Trigonal Ga4LuIn3O12 from first principles

Ga4LuIn3O12 was built from GaAlO3 (R3; itself made from Al2O3 by substitution) by replacing Al by Sc, then replacing Sc by Lu, then replacing 75% of the Lu by In in an ordered pattern. Its cell repeats the parent's along one axis only, so it is a superlattice, whose gap and energy can be far from those of a well-mixed alloy.

The DFT code relaxed the cell in PBEsol, with the DFT code's soft PAW datasets, plane waves to 420 eV, Gaussian smearing of 0.02 eV. That geometry also served for the hybrid HSEsol and r2SCAN. A copy was also relaxed with the machine-learned potential SevenNet-l3i5.

Computing times, on virtual CPUs of a shared Intel Xeon (Granite Rapids) server
Method | k-points | One run
PBEsol | 4×4×4 | 2.3 min on 1 CPU
r2SCAN | 4×4×4 | 66 s on 1 CPU
HSEsol | 2×2×2 | 2 min on 1 CPU
SevenNet-l3i5 | n/a | 1.2 s on 1 CPU
One run is the wall time to compute the 20-atom cell from scratch, at fixed geometry with those k-points, plus any analysis of its bands, orbitals and charges, which differs between methods.

The crystal is trigonal, R3 (No. 146, hexagonal axes), with a = 5.364 Å, c = 27.979 Å. Its sites are O 9b (0.0365, 0.2979, 0.2046), 9b (0.3748, 0.0626, 0.0378), 9b (0.3008, 0.3077, 0.2932), 9b (0.3634, 0.3194, 0.1278); In 3a (0, 0, 0.9985), 3a (0, 0, 0.4958), 3a (0, 0, 0.3543); Lu 3a (0, 0, 0.8583); Ga 3a (0, 0, 0.2502), 3a (0, 0, 0.7513), 3a (0, 0, 0.1515), 3a (0, 0, 0.6502). Lu has 6 O at 2.12 to 2.39 Å; In has 6 O at 2.08 to 2.36 Å; Ga has 6 O at 1.96 to 2.14 Å.

Property | Method and value
Band gap (eV) | PBEsol gives 1.87, HSEsol gives 3.45, r2SCAN gives 2.53
Formation energy (eV/atom) | PBEsol gives −1.912, SevenNet-l3i5 gives −1.854
Volume per atom (Å³) | PBEsol gives 11.62, SevenNet-l3i5 gives 12.07
Harmonic-mean electron mass (m_e) | PBEsol gives 0.226, r2SCAN gives 0.254

In PBEsol the gap is indirect; the valence edge is mainly O p; the conduction edge is mainly O s, In s and Ga s.